Relaxed structures: Mo2Se3Te

In Mo2Se3Te, every Mo atom was replaced by W or Re. Each began in the structure of Mo2Se3Te, and the atoms and the lattice relaxed within its symmetry.

Mo2Se3Te (P-3m1), relaxed in PBE+D3(BJ):
{"group": "P-3m1", "cell": {"a": 3.331, "c": 25.952}, "sites": [["Mo", "2d", "1/3", "2/3", 0.1218], ["Mo", "2d", "1/3", "2/3", 0.6209], ["Se", "2d", "1/3", "2/3", 0.4423], ["Se", "2d", "1/3", "2/3", 0.8143], ["Se", "2d", "1/3", "2/3", 0.9419], ["Te", "2d", "1/3", "2/3", 0.306]]}
